Relaxed structures: CsKH4N2

In CsKH4N2, every K atom was replaced by Li, Na, Rb or Ag. Each began in the structure of CsKH4N2, and the atoms and the lattice relaxed within its symmetry.

CsKH4N2 (Pm), relaxed in r2SCAN:
{"group": "Pm", "cell": {"a": 5.085, "b": 4.054, "c": 6.473, "beta": 101.65}, "sites": [["Cs", "1a", 0.9987, 0, 0.9971], ["H", "2c", 0.1369, 0.1947, 0.5623], ["H", "2c", 0.4517, 0.3049, 0.8489], ["K", "1b", 0.6388, 0.5, 0.401], ["N", "1a", 0.0423, 0, 0.4774], ["N", "1b", 0.5368, 0.5, 0.9384]]}

CsLiH4N2 (Pm), unstable to distortion according to a learned potential, relaxed in r2SCAN:
{"group": "Pm", "cell": {"a": 5.386, "b": 3.66, "c": 5.95, "beta": 107.9}, "sites": [["Cs", "1a", 0.0562, 0, 0.9298], ["H", "2c", 0.4495, 0.2074, 0.4172], ["H", "2c", 0.6421, 0.2835, 0.1562], ["Li", "1b", 0.482, 0.5, 0.7096], ["N", "1a", 0.4498, 0, 0.5332], ["N", "1b", 0.5864, 0.5, 0.0445]]}

CsNaH4N2 (Pm), unstable to distortion according to a learned potential, relaxed in r2SCAN:
{"group": "Pm", "cell": {"a": 5.479, "b": 3.822, "c": 6.678, "beta": 109.94}, "sites": [["Cs", "1a", 0.0113, 0, 0.9904], ["H", "2c", 0.1123, 0.2032, 0.5493], ["H", "2c", 0.4578, 0.2929, 0.8759], ["N", "1a", 0.9919, 0, 0.4787], ["N", "1b", 0.5199, 0.5, 0.9772], ["Na", "1b", 0.7306, 0.5, 0.3393]]}

CsRbH4N2 (Pm), held on the lattice of CsKH4N2, relaxed in PBEsol (doubtful):
{"group": "Pm", "cell": {"a": 5.148, "b": 4.061, "c": 6.324, "beta": 103.8}, "sites": [["Cs", "1a", 0.9711, 0, 0.9911], ["H", "2c", 0.1683, 0.1967, 0.5661], ["H", "2c", 0.4238, 0.3028, 0.8469], ["N", "1a", 0.0644, 0, 0.4819], ["N", "1b", 0.5379, 0.5, 0.92], ["Rb", "1b", 0.6361, 0.5, 0.4171]]}

CsRbH4N2 (Pm), held on the lattice of CsKH4N2, relaxed in r2SCAN:
{"group": "Pm", "cell": {"a": 5.132, "b": 4.067, "c": 6.454, "beta": 102.13}, "sites": [["Cs", "1a", 0.9891, 0, 0.9975], ["H", "2c", 0.1489, 0.1943, 0.5708], ["H", "2c", 0.4422, 0.3053, 0.8412], ["N", "1a", 0.0734, 0, 0.4761], ["N", "1b", 0.5352, 0.5, 0.9264], ["Rb", "1b", 0.6141, 0.5, 0.4124]]}
